Relaxed structures: InGa2P3

A uniaxial stress strained InGa2P3 along [100]. Positive strain is tensile. Indices refer to the conventional cell of the ordered crystal (Cmc21). On the hexagonal axes of the simpler crystal in which Ga and In aren't told apart, [100] is of the type <11-20>. The atoms and the rest of the lattice relaxed, so that the only stress is the imposed one.

InGa2P3 (Cmc21), -1% uniaxial strain along [100], relaxed in PBE (VASP):
{"group": "Cmc2_1", "cell": {"a": 3.938, "b": 20.819, "c": 6.572}, "sites": [["Ga", "4a", 0, 0.2216, 0.4993], ["Ga", "4a", 0, 0.4434, 0.0011], ["In", "4a", 0, 0.1116, 0.0011], ["P", "4a", 0, 0.1122, 0.3921], ["P", "4a", 0, 0.2276, 0.8661], ["P", "4a", 0, 0.4512, 0.3624]]}

InGa2P3 (Cmc21), +1% uniaxial strain along [100], relaxed in PBE (VASP):
{"group": "Cmc2_1", "cell": {"a": 4.017, "b": 20.696, "c": 6.556}, "sites": [["Ga", "4a", 0, 0.2214, 0.0011], ["Ga", "4a", 0, 0.4435, 0.4995], ["In", "4a", 0, 0.1117, 0.4999], ["P", "4a", 0, 0.1112, 0.1075], ["P", "4a", 0, 0.2287, 0.6334], ["P", "4a", 0, 0.4501, 0.1365]]}

InGa2P3 (Cmc21), +2% uniaxial strain along [100], relaxed in PBE (VASP):
{"group": "Cmc2_1", "cell": {"a": 4.057, "b": 20.626, "c": 6.546}, "sites": [["Ga", "4a", 0, 0.2213, 0.4987], ["Ga", "4a", 0, 0.4436, 0.0002], ["In", "4a", 0, 0.1117, 0.9995], ["P", "4a", 0, 0.1107, 0.3927], ["P", "4a", 0, 0.2292, 0.8668], ["P", "4a", 0, 0.4496, 0.364]]}

InGa2P3 (Cmc21), +2% uniaxial strain along [100], other dimensions held, relaxed in PBE (VASP):
{"group": "Cmc2_1", "cell": {"a": 4.057, "b": 20.757, "c": 6.564}, "sites": [["Ga", "4a", 0, 0.2213, 0.4987], ["Ga", "4a", 0, 0.4436, 0.0003], ["In", "4a", 0, 0.1117, 0.9994], ["P", "4a", 0, 0.1109, 0.3926], ["P", "4a", 0, 0.2289, 0.867], ["P", "4a", 0, 0.4498, 0.364]]}
